Relaxed structures: ReAl12

The amount of In in ReAl12 was varied, by putting it in place of one Al atom in cells of 52, 26 and 13 atoms. In each cell the atoms and the lattice relaxed.

ReAl12 (Im-3), relaxed in LDA (Quantum ESPRESSO):
{"group": "Im-3", "cell": {"a": 7.427}, "sites": [["Al", "24g", 0, 0.3086, 0.1874], ["Re", "2a", 0, 0, 0]]}

ReAl12 (Im-3), relaxed in LAK (VASP):
{"group": "Im-3", "cell": {"a": 7.477}, "sites": [["Al", "24g", 0, 0.3091, 0.1871], ["Re", "2a", 0, 0, 0]]}

ReAl12 (Im-3), relaxed in HISS (our DFT code):
{"group": "Im-3", "cell": {"a": 7.47}, "sites": [["Al", "24g", 0, 0.3084, 0.187], ["Re", "2a", 0, 0, 0]]}

ReAl12 (Im-3), relaxed in HSE06 (our DFT code):
{"group": "Im-3", "cell": {"a": 7.495}, "sites": [["Al", "24g", 0, 0.3083, 0.1873], ["Re", "2a", 0, 0, 0]]}

In substituting for Al in ReAl12 (Im-3), 2.08% In, relaxed in r2SCAN (our DFT code):
52
Lattice="-0.0087 7.4978 7.5099 7.5231 -7.5065 0 7.5057 7.4891 0" pbc="T T T"
Al 5.25 -1.461 0
Al 2.315 -1.404 0
Al 9.834 -1.433 0
Al 12.718 -1.423 0
Re 7.556 -0.034 0
Re 15.023 -0.018 0
Al 2.217 1.435 0
In 5.064 1.422 0
Al 9.821 1.401 0
Al 12.726 1.395 0
Al 7.507 -5.201 1.427
Al 7.537 -2.319 1.417
Al 7.533 2.289 1.418
Al 9.857 3.744 1.444
Al 7.516 5.184 1.413
Al 2.344 3.743 1.459
Al 12.691 3.728 1.455
Al 5.183 3.8 1.501
Al 6.122 -0.022 2.325
Al 8.942 -0.012 2.3
Al 11.274 1.443 2.314
Al 11.274 6.038 2.329
Al 6.089 7.487 2.305
Al 8.908 7.48 2.312
Al 3.709 1.423 2.425
Al 3.75 6.056 2.352
Al 6.057 2.321 3.746
Al 8.954 2.332 3.744
Re 11.27 3.739 3.744
Al 13.584 5.147 3.743
Al 1.44 2.341 3.766
Al 13.572 2.313 3.764
Re 3.756 3.748 3.766
Al 8.968 5.149 3.751
Al 1.453 5.158 3.759
Al 6.069 5.156 3.767
Al 11.223 1.415 5.085
Al 6.097 -0.011 5.205
Al 8.916 -0.017 5.198
Al 3.759 1.451 5.196
Al 3.76 6.047 5.181
Al 11.264 6.047 5.158
Al 6.114 7.476 5.185
Al 8.933 7.485 5.21
Al 12.697 3.791 6.009
Al 7.498 2.297 6.082
Al 5.176 3.736 6.055
Al 9.858 3.734 6.05
Al 2.343 3.752 6.066
Al 7.528 5.179 6.093
Al 7.524 9.787 6.092
Al 7.507 12.682 6.097

In substituting for Al in ReAl12 (Im-3), 2.08% In, relaxed in PBEsol (our DFT code):
52
Lattice="-0.0098 7.4967 7.513 7.5258 -7.5065 0 7.5062 7.4869 0" pbc="T T T"
Al 5.245 -1.457 0
Al 2.325 -1.397 0
Al 9.844 -1.429 0
Al 12.715 -1.421 0
Re 7.558 -0.036 0
Re 15.026 -0.02 0
Al 2.223 1.43 0
In 5.062 1.412 0
Al 9.829 1.395 0
Al 12.723 1.388 0
Al 7.51 -5.194 1.423
Al 7.54 -2.327 1.412
Al 7.531 2.294 1.412
Al 9.864 3.742 1.438
Al 12.688 3.725 1.45
Al 7.517 5.176 1.408
Al 2.35 3.742 1.454
Al 5.177 3.796 1.492
Al 6.128 -0.021 2.329
Al 8.938 -0.013 2.307
Al 11.276 1.435 2.318
Al 11.277 6.042 2.334
Al 6.093 7.485 2.311
Al 8.903 7.478 2.318
Al 3.71 1.417 2.429
Al 3.75 6.061 2.359
Al 6.064 2.326 3.747
Al 8.949 2.335 3.745
Re 11.272 3.736 3.745
Al 13.592 5.139 3.745
Al 1.433 2.345 3.768
Al 13.58 2.316 3.766
Re 3.756 3.746 3.768
Al 6.076 5.149 3.768
Al 8.963 5.142 3.752
Al 1.447 5.151 3.761
Al 11.226 1.407 5.084
Al 6.103 -0.011 5.202
Al 8.913 -0.019 5.195
Al 3.76 1.445 5.195
Al 3.761 6.051 5.179
Al 11.266 6.051 5.154
Al 6.118 7.476 5.184
Al 8.928 7.483 5.206
Al 12.693 3.786 6.021
Al 7.5 2.302 6.09
Al 5.172 3.735 6.063
Al 9.866 3.732 6.059
Al 2.348 3.752 6.075
Al 7.53 5.17 6.101
Al 7.521 9.791 6.101
Al 7.507 12.673 6.105

In substituting for Al in ReAl12 (Im-3), 2.08% In, relaxed in HSE06 (our DFT code):
52
Lattice="-0.0095 7.5088 7.5254 7.5375 -7.5182 0 7.5186 7.4993 0" pbc="T T T"
Al 5.258 -1.461 0
Al 2.325 -1.403 0
Al 9.855 -1.434 0
Al 12.739 -1.425 0
Re 7.572 -0.037 0
Re 15.051 -0.019 0
Al 2.221 1.436 0
In 5.071 1.417 0
Al 9.841 1.4 0
Al 12.747 1.394 0
Al 7.521 -5.206 1.429
Al 7.552 -2.326 1.418
Al 7.543 2.294 1.417
Al 9.876 3.748 1.444
Al 7.529 5.188 1.414
Al 2.351 3.748 1.459
Al 12.711 3.732 1.456
Al 5.189 3.804 1.5
Al 6.135 -0.021 2.33
Al 8.956 -0.013 2.306
Al 11.294 1.442 2.319
Al 11.295 6.048 2.335
Al 6.101 7.498 2.311
Al 8.922 7.49 2.319
Al 3.715 1.423 2.431
Al 3.756 6.067 2.359
Al 1.439 2.345 3.775
Al 6.07 2.326 3.753
Al 8.967 2.336 3.751
Al 13.598 2.316 3.773
Re 11.291 3.743 3.751
Re 3.763 3.752 3.774
Al 1.454 5.163 3.767
Al 6.083 5.161 3.775
Al 8.982 5.154 3.758
Al 13.611 5.151 3.75
Al 11.243 1.414 5.095
Al 6.11 -0.011 5.214
Al 8.931 -0.019 5.207
Al 3.766 1.451 5.206
Al 3.767 6.058 5.191
Al 11.284 6.057 5.167
Al 6.125 7.488 5.195
Al 8.947 7.496 5.22
Al 12.717 3.794 6.025
Al 7.511 2.303 6.096
Al 5.183 3.742 6.07
Al 9.879 3.738 6.066
Al 2.348 3.758 6.081
Al 7.542 5.183 6.108
Al 7.534 9.802 6.108
Al 7.52 12.697 6.112

In substituting for Al in ReAl12 (Im-3), 4.17% In, relaxed in r2SCAN (our DFT code):
26
Lattice="0.021 -7.5169 0 0 0 7.5443 -7.5494 0.021 0" pbc="T T T"
In -2.427 -6.075 0
Al -5.306 -6.047 0
Al -2.267 -1.464 0
Al -5.22 -1.41 0
Re -7.513 -0.006 0
Al -7.516 -2.289 1.433
Al -7.527 -5.199 1.451
Al -5.188 -3.739 1.473
Al -2.306 -3.705 1.53
Al -3.761 -1.44 2.34
Al -6.117 0.007 2.305
Al -1.411 -0.014 2.326
Al -3.805 -6.052 2.397
Al -6.082 -5.159 3.772
Al -1.46 -5.198 3.772
Re -3.759 -3.741 3.772
Al -6.058 -2.32 3.772
Al -1.439 -2.321 3.772
Al -3.805 -6.052 5.147
Al -3.761 -1.44 5.204
Al -6.117 0.007 5.239
Al -1.411 -0.014 5.219
Al -2.306 -3.705 6.014
Al -7.527 -5.199 6.093
Al -5.188 -3.739 6.072
Al -7.516 -2.289 6.112

In substituting for Al in ReAl12 (Im-3), 4.17% In, relaxed in PBEsol (our DFT code):
26
Lattice="0.0227 -7.5155 0 0 0 7.5425 -7.5467 0.0227 0" pbc="T T T"
In -2.429 -6.083 0
Al -5.296 -6.049 0
Al -2.274 -1.456 0
Al -5.207 -1.398 0
Re -7.51 -0.005 0
Al -7.526 -5.188 1.442
Al -7.512 -2.294 1.424
Al -5.177 -3.737 1.464
Al -2.313 -3.705 1.518
Al -3.759 -1.432 2.347
Al -6.123 0.009 2.313
Al -1.405 -0.012 2.33
Al -3.802 -6.057 2.4
Al -6.087 -5.15 3.771
Al -1.451 -5.189 3.771
Re -3.756 -3.74 3.771
Al -6.063 -2.326 3.771
Al -1.429 -2.329 3.771
Al -3.802 -6.057 5.142
Al -3.759 -1.432 5.196
Al -6.123 0.009 5.23
Al -1.405 -0.012 5.212
Al -2.313 -3.705 6.024
Al -7.526 -5.188 6.101
Al -5.177 -3.737 6.079
Al -7.512 -2.294 6.118

In substituting for Al in ReAl12 (Im-3), 4.17% In, relaxed in HSE06 (our DFT code):
26
Lattice="0.0225 -7.5299 0 0 0 7.5526 -7.5593 0.0226 0" pbc="T T T"
Al -5.311 -6.059 0
In -2.432 -6.092 0
Al -2.272 -1.462 0
Al -5.22 -1.405 0
Re -7.52 -0.006 0
Al -7.539 -5.202 1.447
Al -7.525 -2.295 1.43
Al -5.19 -3.745 1.468
Al -2.314 -3.711 1.525
Al -3.764 -1.439 2.346
Al -6.128 0.008 2.311
Al -1.41 -0.012 2.331
Al -3.81 -6.064 2.401
Al -6.094 -5.163 3.776
Al -1.457 -5.204 3.776
Re -3.762 -3.748 3.776
Al -6.069 -2.327 3.776
Al -1.436 -2.329 3.776
Al -3.81 -6.064 5.151
Al -3.764 -1.439 5.207
Al -6.128 0.008 5.241
Al -1.41 -0.012 5.221
Al -2.314 -3.711 6.028
Al -7.539 -5.202 6.106
Al -5.19 -3.745 6.084
Al -7.525 -2.295 6.123

In substituting for Al in ReAl12 (Im-3), 8.33% In, relaxed in r2SCAN (our DFT code):
13
Lattice="-3.8161 3.7849 3.7953 3.8161 -3.7849 3.7953 3.7803 3.749 -3.7953" pbc="T T T"
Al 2.382 3.744 -1.453
Al 2.255 1.445 0
In 5.139 1.403 0
Al -0.044 5.203 1.375
Al 0.007 2.322 1.451
Al 2.382 3.744 1.453
Al 3.824 -1.463 2.344
Al 1.454 0.029 2.266
Al 3.773 1.419 2.42
Al -1.468 2.338 3.795
Al 1.48 2.302 3.795
Re -3.773 3.764 3.795
Al 1.454 0.029 5.324

In substituting for Al in ReAl12 (Im-3), 8.33% In, relaxed in PBEsol (our DFT code):
13
Lattice="-3.8127 3.7836 3.7911 3.8127 -3.7836 3.7911 3.7785 3.7493 -3.7911" pbc="T T T"
Al 2.387 3.746 -1.444
Al 2.263 1.436 0
In 5.132 1.391 0
Al 0.006 2.329 1.438
Al 2.387 3.746 1.444
Al -0.041 5.196 1.37
Al 1.444 0.028 2.279
Al 3.818 -1.455 2.353
Al 3.772 1.412 2.421
Al -1.455 2.349 3.791
Al 1.469 2.312 3.791
Re -3.768 3.761 3.791
Al 1.444 0.028 5.303

In substituting for Al in ReAl12 (Im-3), 8.33% In, relaxed in LDA (Quantum ESPRESSO):
13
Lattice="-3.7822 3.7532 3.762 3.7822 -3.7532 3.762 3.7492 3.72 -3.762" pbc="T T T"
Al 2.365 3.717 -1.435
Al 2.246 1.43 0
In 5.092 1.385 0
Al 0.006 2.309 1.431
Al 2.365 3.717 1.435
Al -0.04 5.154 1.362
Al 3.788 -1.444 2.331
Al 1.437 0.028 2.26
Al 3.742 1.401 2.4
Al -1.445 2.324 3.762
Al 1.457 2.293 3.762
Re -3.738 3.731 3.762
Al 1.437 0.028 5.264

In substituting for Al in ReAl12 (Im-3), 8.33% In, relaxed in LAK (VASP):
13
Lattice="-3.8189 3.7922 3.7997 3.8189 -3.7922 3.7997 3.7832 3.7563 -3.7997" pbc="T T T"
Al 2.39 3.749 -1.44
Al 2.252 1.446 0
In 5.14 1.401 0
Al 2.39 3.749 1.44
Al -0.047 5.207 1.368
Al 0.01 2.338 1.453
Al 3.829 -1.455 2.346
Al 1.453 0.033 2.269
Al 3.772 1.415 2.431
Al -1.462 2.348 3.8
Al 1.478 2.294 3.8
Re -3.778 3.771 3.8
Al 1.453 0.033 5.331

In substituting for Al in ReAl12 (Im-3), 8.33% In, relaxed in HISS (our DFT code):
13
Lattice="-3.8053 3.779 3.7863 3.8053 -3.779 3.7863 3.7703 3.744 -3.7863" pbc="T T T"
Al 2.381 3.74 -1.444
Al 2.253 1.436 0
In 5.123 1.39 0
Al 0.005 2.322 1.438
Al 2.381 3.74 1.444
Al -0.042 5.194 1.37
Al 3.811 -1.457 2.349
Al 1.443 0.028 2.271
Al 3.763 1.415 2.416
Al -1.455 2.344 3.786
Al 1.471 2.307 3.786
Re -3.759 3.756 3.786
Al 1.443 0.028 5.302

In substituting for Al in ReAl12 (Im-3), 8.33% In, relaxed in HSE06 (our DFT code):
13
Lattice="-3.8215 3.7915 3.7988 3.8215 -3.7915 3.7988 3.7851 3.7549 -3.7988" pbc="T T T"
Al 2.388 3.752 -1.449
Al 2.26 1.443 0
In 5.142 1.394 0
Al 0.005 2.33 1.445
Al 2.388 3.752 1.449
Al -0.044 5.209 1.374
Al 1.452 0.028 2.277
Al 3.827 -1.461 2.354
Al 3.778 1.418 2.425
Al -1.462 2.35 3.799
Al 1.477 2.311 3.799
Re -3.774 3.768 3.799
Al 1.452 0.028 5.321
